Relaxed structures: ZrTa2Mo3C6

Biaxial strain was applied to ZrTa2Mo3C6 in the (001) plane. Positive strain is tensile. Indices refer to the conventional cell of the ordered crystal (P2/m). On the tetragonal axes of the simpler crystal in which Zr and Ta aren't told apart, (001) is of the type {101}. The atoms and the rest of the lattice relaxed, so that the only stress is the imposed one.

ZrTa2Mo3C6 (P2/m), +0.8% biaxial strain in the (001) plane, relaxed in PBEsol (VASP):
{"group": "P2/m", "cell": {"a": 5.466, "b": 3.146, "c": 7.63, "beta": 90.18}, "sites": [["C", "1b", 0, 0.5, 0], ["C", "1d", 0.5, 0, 0], ["C", "2m", 0.1618, 0, 0.3265], ["C", "2n", 0.3215, 0.5, 0.671], ["Mo", "1f", 0, 0.5, 0.5], ["Mo", "2n", 0.352, 0.5, 0.1628], ["Ta", "2m", 0.1639, 0, 0.8364], ["Zr", "1g", 0.5, 0, 0.5]]}

ZrTa2Mo3C6 (P2/m), +1.6% biaxial strain in the (001) plane, relaxed in PBEsol (VASP):
{"group": "P2/m", "cell": {"a": 5.509, "b": 3.171, "c": 7.583, "beta": 90.21}, "sites": [["C", "1b", 0, 0.5, 0], ["C", "1d", 0.5, 0, 0], ["C", "2m", 0.1614, 0, 0.3265], ["C", "2n", 0.3213, 0.5, 0.6711], ["Mo", "1f", 0, 0.5, 0.5], ["Mo", "2n", 0.3522, 0.5, 0.1625], ["Ta", "2m", 0.1639, 0, 0.8365], ["Zr", "1g", 0.5, 0, 0.5]]}

ZrTa2Mo3C6 (P2/m), +2.4% biaxial strain in the (001) plane, relaxed in PBEsol (VASP):
{"group": "P2/m", "cell": {"a": 5.552, "b": 3.196, "c": 7.533, "beta": 90.22}, "sites": [["C", "1b", 0, 0.5, 0], ["C", "1d", 0.5, 0, 0], ["C", "2m", 0.1609, 0, 0.3266], ["C", "2n", 0.3211, 0.5, 0.6712], ["Mo", "1f", 0, 0.5, 0.5], ["Mo", "2n", 0.352, 0.5, 0.1619], ["Ta", "2m", 0.1639, 0, 0.8367], ["Zr", "1g", 0.5, 0, 0.5]]}

ZrTa2Mo3C6 (P2/m), +2.4% biaxial strain in the (001) plane, other dimensions held, relaxed in PBEsol (VASP):
{"group": "P2/m", "cell": {"a": 5.553, "b": 3.196, "c": 7.678, "beta": 90.16}, "sites": [["C", "1b", 0, 0.5, 0], ["C", "1d", 0.5, 0, 0], ["C", "2m", 0.1615, 0, 0.3262], ["C", "2n", 0.3202, 0.5, 0.671], ["Mo", "1f", 0, 0.5, 0.5], ["Mo", "2n", 0.3571, 0.5, 0.1614], ["Ta", "2m", 0.1623, 0, 0.8362], ["Zr", "1g", 0.5, 0, 0.5]]}
